BaSiCl4F2 (I4/mmm)

BaSiCl4F2 was modelled from BaSiF6 (Fm-3m) by replacing 66.7% of the F by Cl in an ordered pattern.

Method
We optimised the atoms and lattice with plane-wave r2SCAN in our DFT code, keeping the symmetry. We then ran the hybrid HSE06 (Quantum ESPRESSO) on the result. For comparison we relaxed it with PBEsol (our DFT code) and the machine-learned potential PET-MAD-S 1.6+D3(BJ).

Computing times, on virtual CPUs of a shared Intel Xeon server
Method | k-points | One run
r2SCAN (our DFT code) | 5×5×5 | 2.2 min on 1 CPU
PBEsol (our DFT code) | 5×5×5 | 72 s on 1 CPU
MS-PBEl (VASP) | 5×5×5 | not given
rSCAN (GPAW) | 5×5×5 | not given
B1WC (VASP) | 3×3×3 | not given
HSE06 (Quantum ESPRESSO) | 3×3×3 | not given
PET-MAD-S 1.6+D3(BJ) | n/a | under 1 s on 1 CPU
One run is the wall time to compute the 8-atom cell from scratch, at fixed geometry with those k-points, plus any analysis of its bands, orbitals and charges, which differs between methods.

The cell's proportions changed by 23% as it relaxed. A machine-learned potential finds that this structure, once disturbed, distorts and gains at least 58 meV per atom. The HSE06 k-mesh misses a band edge, which was reached by a step of 0.16 eV along the r2SCAN bands.

Structure
{"space_group": "I4/mmm (No. 139)", "abc_angstrom": [7.453, 7.453, 8.535], "angles": [90, 90, 90], "sites": [["Cl", "8h", 0.2887, 0.2887, 0], ["F", "4e", 0, 0, 0.3051], ["Si", "2b", 0, 0, 0.5], ["Ba", "2a", 0, 0, 0]]}

Ba has 4 Cl at 3.04 and 2 F at 2.60 Å; Si has 4 Cl at 2.23 and 2 F at 1.66 Å.

Stability
At 0 K, r2SCAN finds it unstable, with imaginary vibration at the zone centre (down to 43i cm⁻¹).

Properties
Property | r2SCAN | HSE06 | PBEsol | PET-MAD-S 1.6+D3(BJ)
Band gap (eV) | 4.68 | 5.49 | 3.94 | n/a
Formation energy (eV/atom) | −2.399 | n/a | −2.221 | −2.444
Volume per atom (Å³) | 29.63 | n/a | 28.95 | 29.12
Mean static permittivity | 6.8 | n/a | 7.2 | n/a
Long-wavelength refractive index | 1.51 | n/a | 1.56 | n/a

In r2SCAN the valence edge is mainly Cl p.